Relaxed structures: Co

Films of Co were cut with (0001), (10-10), (11-20) or (10-11) faces. Each has the bulk's composition, and bare surfaces. The in-plane lattice was held at the bulk's, and all atoms relaxed.

The (10-10) surface of Co (P6/mmm), 11.2 Å film, spin-polarized, relaxed in PBEsol:
10
Lattice="3.9028 0 0 0 2.401 0 0 0 23.124" pbc="T T F"
Co 1.951 0 6.723
Co 0 1.2 7.501
Co 1.951 1.2 8.777
Co 0 0 9.83
Co 1.951 1.2 11.021
Co 0 1.2 12.103
Co 1.951 0 13.294
Co 0 1.2 14.347
Co 1.951 1.2 15.623
Co 0 0 16.401

The (11-20) surface of Co (P6/mmm), 9.7 Å film, spin-polarized, relaxed in PBEsol:
15
Lattice="2.401 0 0 0 6.7599 0 0 0 20.7934" pbc="T T F"
Co 1.2 1.169 6.477
Co 1.2 5.591 6.477
Co 0 3.38 6.653
Co 0 0 8.383
Co 1.2 2.238 8.454
Co 1.2 4.522 8.454
Co 1.2 1.112 10.397
Co 0 3.38 10.397
Co 1.2 5.648 10.397
Co 1.2 2.238 12.339
Co 1.2 4.522 12.339
Co 0 0 12.41
Co 0 3.38 14.14
Co 1.2 1.169 14.317
Co 1.2 5.591 14.317

The (10-11) surface of Co (P6/mmm), 9.8 Å film, spin-polarized, relaxed in PBEsol:
15
Lattice="4.5822 -0.0001 0 -1.662 3.5313 0 0 0 21.4698" pbc="T T F"
Co 3.727 1.754 6.679
Co 1.226 0.577 6.89
Co 1.777 2.993 6.964
Co 0.315 2.305 8.58
Co 2.543 1.197 8.743
Co 0.132 0.062 8.982
Co 1.56 2.891 10.546
Co -0.807 1.777 10.735
Co 1.408 0.663 10.924
Co 2.836 3.492 12.487
Co 0.425 2.357 12.727
Co 2.653 1.249 12.89
Co 1.191 0.56 14.506
Co 1.742 2.977 14.58
Co -0.759 1.8 14.79
